Relaxed structures: LaFeSi

One point defect at a time was put into LaFeSi: Fe vacancy; La vacancy; Fe interstitial. The perfect cell has 24 atoms. Its lattice was held, and the atoms relaxed.

A neutral Fe vacancy in LaFeSi (P4/nmm), 24-atom cell, relaxed in r2SCAN:
{"group": "I-4m2", "cell": {"a": 8.163, "c": 14.478}, "sites": [["Fe", "2b", 0, 0, 0.5], ["Fe", "4f", 0, 0.5, 0.0018], ["Fe", "8g", 0.2462, 0.2462, 0.5], ["La", "8i", 0, 0.246, 0.1495], ["La", "8i", 0, 0.2529, 0.6522], ["Si", "8i", 0, 0.2476, 0.4221], ["Si", "8i", 0, 0.2501, 0.9315]]}

A neutral Fe vacancy in LaFeSi (P4/nmm), 24-atom cell, relaxed in PBEsol:
{"group": "I-4m2", "cell": {"a": 8.092, "c": 14.045}, "sites": [["Fe", "2b", 0, 0, 0.5], ["Fe", "4f", 0, 0.5, 0], ["Fe", "8g", 0.2453, 0.2453, 0.5], ["La", "8i", 0, 0.2464, 0.1563], ["La", "8i", 0, 0.255, 0.6545], ["Si", "8i", 0, 0.2415, 0.9316], ["Si", "8i", 0, 0.2484, 0.4182]]}

A neutral La vacancy in LaFeSi (P4/nmm), 24-atom cell, relaxed in r2SCAN:
{"group": "I4mm", "cell": {"a": 8.163, "c": 14.478}, "sites": [["Fe", "8d", 0, 0.245, 0.5003], ["Fe", "8d", 0, 0.2507, 0.9992], ["La", "2a", 0, 0, 0.8471], ["La", "4b", 0, 0.5, 0.3497], ["La", "8c", 0.2474, 0.2474, 0.1528], ["Si", "2a", 0, 0, 0.0715], ["Si", "2a", 0, 0, 0.5758], ["Si", "4b", 0, 0.5, 0.0748], ["Si", "8c", 0.2491, 0.2491, 0.4259]]}

A neutral La vacancy in LaFeSi (P4/nmm), 24-atom cell, relaxed in PBEsol:
{"group": "I4mm", "cell": {"a": 8.092, "c": 14.045}, "sites": [["Fe", "8d", 0, 0.2447, 0.5003], ["Fe", "8d", 0, 0.2504, 0.9987], ["La", "2a", 0, 0, 0.8429], ["La", "4b", 0, 0.5, 0.346], ["La", "8c", 0.2462, 0.2462, 0.157], ["Si", "2a", 0, 0, 0.0744], ["Si", "2a", 0, 0, 0.5806], ["Si", "4b", 0, 0.5, 0.0773], ["Si", "8c", 0.2478, 0.2478, 0.422]]}

A neutral Fe interstitial in LaFeSi (P4/nmm), 24-atom cell, relaxed in r2SCAN:
25
Lattice="0 8.1626 0 -8.1626 0 0 4.0813 4.0813 7.2391" pbc="T T T"
Fe -4.084 4.013 0.036
Fe 0.003 4.013 0.036
Fe -4.084 8.068 0.036
Fe 0.003 8.068 0.036
Fe -6.122 1.959 0.099
Fe -2.041 1.959 0.055
Fe -2.041 6.04 0.113
Si -2.041 3.978 1.121
Si -6.122 4.065 1.051
Si -6.122 8.016 1.051
Si -2.041 8.103 1.121
La -4.031 6.04 2.162
La -0.05 6.04 2.162
La -4.146 1.959 2.301
La 0.065 1.959 2.301
Fe 2.041 10.122 4.659
La 2.041 4.259 4.937
La 2.041 7.822 4.937
La -2.041 4.013 5.057
La -2.041 8.068 5.057
Si -4.216 10.122 6.112
Si 0.135 10.122 6.112
Si -4.035 6.04 6.268
Si -0.046 6.04 6.268
Fe -2.041 10.122 7.039

A neutral Fe interstitial in LaFeSi (P4/nmm), 24-atom cell, relaxed in PBEsol:
25
Lattice="0 8.0918 0 -8.0918 0 0 4.0459 4.0459 7.0225" pbc="T T T"
Fe -4.049 3.982 0.034
Fe 0.003 3.982 0.034
Fe -4.049 7.994 0.034
Fe 0.003 7.994 0.034
Fe -6.069 1.942 0.119
Fe -2.023 1.942 0.058
Fe -2.023 5.988 0.1
Si -6.069 4.036 1.08
Si -2.023 3.95 1.133
Si -6.069 7.939 1.08
Si -2.023 8.026 1.133
La -3.997 5.988 2.163
La -0.049 5.988 2.163
La -4.085 1.942 2.264
La 0.039 1.942 2.264
Fe 2.023 10.034 4.46
La 2.023 4.24 4.75
La 2.023 7.735 4.75
La -2.023 3.985 4.853
La -2.023 7.99 4.853
Si -4.172 10.034 5.886
Si 0.127 10.034 5.886
Si -3.991 5.988 6.035
Si -0.055 5.988 6.035
Fe -2.023 10.034 6.83
